Relaxed structures: KTlBa2Br6

In KTlBa2Br6, every Tl atom was replaced by Na or In. Each began in the structure of KTlBa2Br6, and the atoms and the lattice relaxed within its symmetry.

KTlBa2Br6 (R3), relaxed in PBEsol (VASP):
{"group": "R3", "cell": {"a": 8.224, "c": 21.066}, "sites": [["Ba", "3a", 0, 0, 0.2157], ["Ba", "3a", 0, 0, 0.7157], ["Br", "9b", 0.0497, 0.3698, 0.2807], ["Br", "9b", 0.0523, 0.6841, 0.7815], ["K", "3a", 0, 0, 0.0052], ["Tl", "3a", 0, 0, 0.5066]]}

KNaBa2Br6 (R3), relaxed in PBEsol (VASP):
{"group": "R3", "cell": {"a": 7.99, "c": 20.806}, "sites": [["Ba", "3a", 0, 0, 0.2149], ["Ba", "3a", 0, 0, 0.7195], ["Br", "9b", 0.0169, 0.6442, 0.7808], ["Br", "9b", 0.0502, 0.3818, 0.2773], ["K", "3a", 0, 0, 0.0071], ["Na", "3a", 0, 0, 0.5141]]}

KInBa2Br6 (R3), relaxed in PBEsol (VASP):
{"group": "R3", "cell": {"a": 8.23, "c": 20.912}, "sites": [["Ba", "3a", 0, 0, 0.2833], ["Ba", "3a", 0, 0, 0.7836], ["Br", "9b", 0.011, 0.2933, 0.3871], ["Br", "9b", 0.0166, 0.7186, 0.8848], ["In", "3a", 0, 0, 0.4926], ["K", "3a", 0, 0, 0.995]]}
